Relaxed structures: ScTe

Biaxial strain was applied to ScTe in the (0001) plane. Positive strain is tensile. The atoms and the rest of the lattice relaxed, so that the only stress is the imposed one.

ScTe (P63/mmc), relaxed in optB86b-vdW (VASP):
{"group": "P6_3/mmc", "cell": {"a": 4.1, "c": 13.72}, "sites": [["Sc", "4f", "1/3", "2/3", 0.6193], ["Te", "2a", 0, 0, 0], ["Te", "2c", "1/3", "2/3", 0.25]]}

ScTe (P63/mmc), relaxed in TM (VASP):
{"group": "P6_3/mmc", "cell": {"a": 4.075, "c": 13.745}, "sites": [["Sc", "4f", "1/3", "2/3", 0.6191], ["Te", "2a", 0, 0, 0], ["Te", "2c", "1/3", "2/3", 0.25]]}

ScTe (P63/mmc), relaxed in WC (SIESTA):
{"group": "P6_3/mmc", "cell": {"a": 4.078, "c": 13.634}, "sites": [["Sc", "4f", "1/3", "2/3", 0.6188], ["Te", "2a", 0, 0, 0], ["Te", "2c", "1/3", "2/3", 0.25]]}

ScTe (P63/mmc), -0.8% biaxial strain in the (0001) plane, relaxed in r2SCAN (our DFT code):
{"group": "P6_3/mmc", "cell": {"a": 4.098, "c": 13.867}, "sites": [["Sc", "4f", "1/3", "2/3", 0.62], ["Te", "2a", 0, 0, 0], ["Te", "2c", "1/3", "2/3", 0.25]]}

ScTe (P63/mmc), -0.8% biaxial strain in the (0001) plane, relaxed in PBEsol (our DFT code):
{"group": "P6_3/mmc", "cell": {"a": 4.028, "c": 13.771}, "sites": [["Sc", "4f", "1/3", "2/3", 0.6195], ["Te", "2a", 0, 0, 0], ["Te", "2c", "1/3", "2/3", 0.25]]}

ScTe (P63/mmc), -0.8% biaxial strain in the (0001) plane, relaxed in TM (VASP):
{"group": "P6_3/mmc", "cell": {"a": 4.044, "c": 13.88}, "sites": [["Sc", "4f", "1/3", "2/3", 0.6195], ["Te", "2a", 0, 0, 0], ["Te", "2c", "1/3", "2/3", 0.25]]}

ScTe (P63/mmc), -0.8% biaxial strain in the (0001) plane, relaxed in r2SCAN+SOC (our DFT code):
{"group": "P6_3/mmc", "cell": {"a": 4.098, "c": 13.867}, "sites": [["Sc", "4f", "1/3", "2/3", 0.62], ["Te", "2a", 0, 0, 0], ["Te", "2c", "1/3", "2/3", 0.25]]}

ScTe (P63/mmc), -0.8% biaxial strain in the (0001) plane, relaxed in HSE06 (our DFT code):
{"group": "P6_3/mmc", "cell": {"a": 4.064, "c": 13.873}, "sites": [["Sc", "4f", "1/3", "2/3", 0.6194], ["Te", "2a", 0, 0, 0], ["Te", "2c", "1/3", "2/3", 0.25]]}

ScTe (P63/mmc), +0.8% biaxial strain in the (0001) plane, relaxed in r2SCAN (our DFT code):
{"group": "P6_3/mmc", "cell": {"a": 4.164, "c": 13.635}, "sites": [["Sc", "4f", "1/3", "2/3", 0.6193], ["Te", "2a", 0, 0, 0], ["Te", "2c", "1/3", "2/3", 0.25]]}

ScTe (P63/mmc), +0.8% biaxial strain in the (0001) plane, relaxed in PBEsol (our DFT code):
{"group": "P6_3/mmc", "cell": {"a": 4.093, "c": 13.518}, "sites": [["Sc", "4f", "1/3", "2/3", 0.6187], ["Te", "2a", 0, 0, 0], ["Te", "2c", "1/3", "2/3", 0.25]]}

ScTe (P63/mmc), +0.8% biaxial strain in the (0001) plane, relaxed in TM (VASP):
{"group": "P6_3/mmc", "cell": {"a": 4.109, "c": 13.596}, "sites": [["Sc", "4f", "1/3", "2/3", 0.6184], ["Te", "2a", 0, 0, 0], ["Te", "2c", "1/3", "2/3", 0.25]]}

ScTe (P63/mmc), +0.8% biaxial strain in the (0001) plane, relaxed in r2SCAN+SOC (our DFT code):
{"group": "P6_3/mmc", "cell": {"a": 4.164, "c": 13.634}, "sites": [["Sc", "4f", "1/3", "2/3", 0.6193], ["Te", "2a", 0, 0, 0], ["Te", "2c", "1/3", "2/3", 0.25]]}

ScTe (P63/mmc), +0.8% biaxial strain in the (0001) plane, relaxed in HSE06 (our DFT code):
{"group": "P6_3/mmc", "cell": {"a": 4.13, "c": 13.623}, "sites": [["Sc", "4f", "1/3", "2/3", 0.6183], ["Te", "2a", 0, 0, 0], ["Te", "2c", "1/3", "2/3", 0.25]]}

ScTe (P63/mmc), +1.6% biaxial strain in the (0001) plane, relaxed in r2SCAN (our DFT code):
{"group": "P6_3/mmc", "cell": {"a": 4.197, "c": 13.528}, "sites": [["Sc", "4f", "1/3", "2/3", 0.6191], ["Te", "2a", 0, 0, 0], ["Te", "2c", "1/3", "2/3", 0.25]]}

ScTe (P63/mmc), +1.6% biaxial strain in the (0001) plane, relaxed in PBEsol (our DFT code):
{"group": "P6_3/mmc", "cell": {"a": 4.125, "c": 13.4}, "sites": [["Sc", "4f", "1/3", "2/3", 0.6183], ["Te", "2a", 0, 0, 0], ["Te", "2c", "1/3", "2/3", 0.25]]}

ScTe (P63/mmc), +1.6% biaxial strain in the (0001) plane, relaxed in optB86b-vdW (VASP):
{"group": "P6_3/mmc", "cell": {"a": 4.166, "c": 13.478}, "sites": [["Sc", "4f", "1/3", "2/3", 0.6187], ["Te", "2a", 0, 0, 0], ["Te", "2c", "1/3", "2/3", 0.25]]}

ScTe (P63/mmc), +1.6% biaxial strain in the (0001) plane, relaxed in TM (VASP):
{"group": "P6_3/mmc", "cell": {"a": 4.142, "c": 13.506}, "sites": [["Sc", "4f", "1/3", "2/3", 0.6194], ["Te", "2a", 0, 0, 0], ["Te", "2c", "1/3", "2/3", 0.25]]}

ScTe (P63/mmc), +1.6% biaxial strain in the (0001) plane, relaxed in r2SCAN+SOC (our DFT code):
{"group": "P6_3/mmc", "cell": {"a": 4.197, "c": 13.526}, "sites": [["Sc", "4f", "1/3", "2/3", 0.6191], ["Te", "2a", 0, 0, 0], ["Te", "2c", "1/3", "2/3", 0.25]]}

ScTe (P63/mmc), +1.6% biaxial strain in the (0001) plane, relaxed in HSE06 (our DFT code):
{"group": "P6_3/mmc", "cell": {"a": 4.162, "c": 13.508}, "sites": [["Sc", "4f", "1/3", "2/3", 0.6181], ["Te", "2a", 0, 0, 0], ["Te", "2c", "1/3", "2/3", 0.25]]}

ScTe (P63/mmc), +1.6% biaxial strain in the (0001) plane, relaxed in WC (SIESTA):
{"group": "P6_3/mmc", "cell": {"a": 4.144, "c": 13.394}, "sites": [["Sc", "4f", "1/3", "2/3", 0.618], ["Te", "2a", 0, 0, 0], ["Te", "2c", "1/3", "2/3", 0.25]]}

ScTe (P63/mmc), +1.6% biaxial strain in the (0001) plane, other dimensions held, relaxed in r2SCAN (our DFT code):
{"group": "P6_3/mmc", "cell": {"a": 4.197, "c": 13.749}, "sites": [["Sc", "4f", "1/3", "2/3", 0.6195], ["Te", "2a", 0, 0, 0], ["Te", "2c", "1/3", "2/3", 0.25]]}

ScTe (P63/mmc), +1.6% biaxial strain in the (0001) plane, other dimensions held, relaxed in PBEsol (our DFT code):
{"group": "P6_3/mmc", "cell": {"a": 4.125, "c": 13.642}, "sites": [["Sc", "4f", "1/3", "2/3", 0.6187], ["Te", "2a", 0, 0, 0], ["Te", "2c", "1/3", "2/3", 0.25]]}

ScTe (P63/mmc), +1.6% biaxial strain in the (0001) plane, other dimensions held, relaxed in TM (VASP):
{"group": "P6_3/mmc", "cell": {"a": 4.142, "c": 13.743}, "sites": [["Sc", "4f", "1/3", "2/3", 0.6187], ["Te", "2a", 0, 0, 0], ["Te", "2c", "1/3", "2/3", 0.25]]}

ScTe (P63/mmc), +1.6% biaxial strain in the (0001) plane, other dimensions held, relaxed in r2SCAN+SOC (our DFT code):
{"group": "P6_3/mmc", "cell": {"a": 4.197, "c": 13.748}, "sites": [["Sc", "4f", "1/3", "2/3", 0.6195], ["Te", "2a", 0, 0, 0], ["Te", "2c", "1/3", "2/3", 0.25]]}

ScTe (P63/mmc), +1.6% biaxial strain in the (0001) plane, other dimensions held, relaxed in HSE06 (our DFT code):
{"group": "P6_3/mmc", "cell": {"a": 4.162, "c": 13.745}, "sites": [["Sc", "4f", "1/3", "2/3", 0.6185], ["Te", "2a", 0, 0, 0], ["Te", "2c", "1/3", "2/3", 0.25]]}
